Relaxed structures: Li3PSe3S

In Li3PSe3S, every Li atom was replaced by Na or K. Each began in the structure of Li3PSe3S, and the atoms and the lattice relaxed within its symmetry.

Li3PSe3S (Cm), relaxed in r2SCAN (our DFT code):
{"group": "Cm", "cell": {"a": 8.245, "b": 8.268, "c": 6.582, "beta": 127.98}, "sites": [["Li", "2a", 0.0115, 0, 0.012], ["Li", "4b", 0.4985, 0.2378, 0.4896], ["P", "2a", 0.4952, 0, 0.0053], ["S", "2a", 0.3992, 0, 0.2286], ["Se", "2a", 0.3362, 0.5, 0.2569], ["Se", "4b", 0.3805, 0.2185, 0.759]]}

Na3PSe3S (R3m), relaxed in PBEsol (our DFT code):
{"group": "R3m", "cell": {"a": 10.303, "c": 6.033}, "sites": [["Na", "9b", 0.1767, 0.3535, 0.7487], ["P", "3a", 0, 0, 0.4456], ["S", "3a", 0, 0, 0.106], ["Se", "9b", 0.2152, 0.4304, 0.2341]]}

Na3PSe3S (R3m), relaxed in mBEEF (VASP):
{"group": "R3m", "cell": {"a": 10.477, "c": 6.056}, "sites": [["Na", "9b", 0.1786, 0.3571, 0.7415], ["P", "3a", 0, 0, 0.4504], ["S", "3a", 0, 0, 0.1175], ["Se", "9b", 0.218, 0.436, 0.2359]]}

K3PSe3S (Cm), relaxed in PBEsol (our DFT code):
{"group": "Cm", "cell": {"a": 8.43, "b": 10.791, "c": 6.612, "beta": 127.18}, "sites": [["K", "2a", 0.0658, 0, 0.9276], ["K", "4b", 0.3879, 0.2588, 0.3915], ["P", "2a", 0.035, 0.5, 0.0478], ["S", "2a", 0.287, 0.5, 0.0742], ["Se", "2a", 0.1101, 0.5, 0.4352], ["Se", "4b", 0.3631, 0.174, 0.8661]]}

K3PSe3S (Cm), relaxed in mBEEF (VASP):
{"group": "Cm", "cell": {"a": 8.334, "b": 11.424, "c": 6.811, "beta": 127.52}, "sites": [["K", "2a", 0.3532, 0.5, 0.9], ["K", "4b", 0.0032, 0.2537, 0.3848], ["P", "2a", 0.0131, 0.5, 0.0565], ["S", "2a", 0.319, 0, 0.1376], ["Se", "2a", 0.3269, 0.5, 0.4059], ["Se", "4b", 0.4907, 0.163, 0.8652]]}
